Pr2Co2Pt6As (Amm2)

The starting structure is that of Ce2Pt8P (Amm2), with Ce replaced by Pr, the Pt on one of its sites replaced by Co, and P replaced by As.

Method
VASP relaxed the atoms and the lattice in PBE, with PBE PAW potentials (Co, As, Pr_3, Pt), a 520 eV cutoff, Gaussian smearing of 0.1 eV and 6×5×2 k-points along the computed cell's own vectors. The spins are collinear and spin–orbit coupling is left out, so no moment has an orbital part. An atom's moment is the part within a sphere round it, so the atoms' moments needn't add up to the cell's. In a test, such moments on V to Ni lay typically 0.2 to 0.4 μB from measured ordered moments. In a test, a search of spin orders like the one below ended with antiparallel spins for three in four known antiferromagnets, and with parallel ones for seven in eight ferromagnets.

Computing times, on virtual CPUs of a shared Intel Xeon server
Method | k-points | Work | Runs | Total CPU time
PBE (VASP) | 6×5×2 | 1 cell of 22 atoms, relaxed | 9 | 15 h
A total includes any relaxation, mostly from another method's geometry, and further runs for band edges, spin states, other properties or references, whose cells and meshes can differ.

The 4f electrons of Pr are frozen in the core, as in Pr³⁺, so no computed moment includes theirs. By Hund's rules the free ion has 3.2 μB, from spin and orbit together, and a crystal's field can lower that. The PBE formation energy is against the pure elements, each relaxed by the same method, and has no fitted corrections. In a test on known compounds, such values lay typically 0.05 eV per atom from measured enthalpies, and over 0.18 in one case of ten. It doesn't show whether the crystal is stable against other compounds.

Structure
The crystal is orthorhombic (Amm2). Its 22-atom cell in fractional coordinates:
a, b, c = 4.276, 5.581, 16.552 Å; α, β, γ = 90°, 90°, 90°
Co 0 0.5088 0.6118
Co 0 0.5088 0.3882
Co 0 0.0088 0.1118
Co 0 0.0088 0.8882
As 0 0.7649 0
As 0 0.2649 0.5
Pr 0.5 0.5081 0.1247
Pr 0.5 0.5081 0.8753
Pr 0.5 0.0081 0.6247
Pr 0.5 0.0081 0.3753
Pt 0 0.262 0.7508
Pt 0 0.262 0.2492
Pt 0.5 0.5101 0.6912
Pt 0.5 0.5101 0.3088
Pt 0.5 0.0083 0
Pt 0 0.335 0
Pt 0 0.762 0.2508
Pt 0 0.762 0.7492
Pt 0.5 0.0101 0.1912
Pt 0.5 0.0101 0.8088
Pt 0.5 0.5083 0.5
Pt 0 0.835 0.5

Spin moments in μB, without the 4f electrons of Pr, in the same order of atoms:
PBE: 0.83 0.83 −0.83 −0.83 0.03 −0.03 0.01 0.01 −0.01 −0.01 0.01 0.01 0.06 0.06 0.02 0.00 −0.01 −0.01 −0.06 −0.06 −0.02 0.00

Results
Net spin moment of the 22-atom cell, without the 4f electrons of Pr: PBE gives 0.00 μB
Formation energy: PBE gives −0.681 eV/atom
Volume: PBE gives 17.96 Å³ per atom

In PBE the state given has antiparallel spins that cancel, and no gap or one of under 0.1 eV. Its spins started with sizes of 2.5 μB on Co. The cell was doubled to hold this order. The crystal was first relaxed from a start with parallel spins, and two other patterns of signs were then tried at that geometry. The lower lay 4 meV per atom of Co below the first state, so it was relaxed in its turn and is the one given. The first had parallel spins, with a net moment of 3.17 μB for this cell. So small a difference leaves the true order open. The relaxation kept the symmetry of the atoms and their starting spins. Any distortions of under 0.02 Å were then averaged out.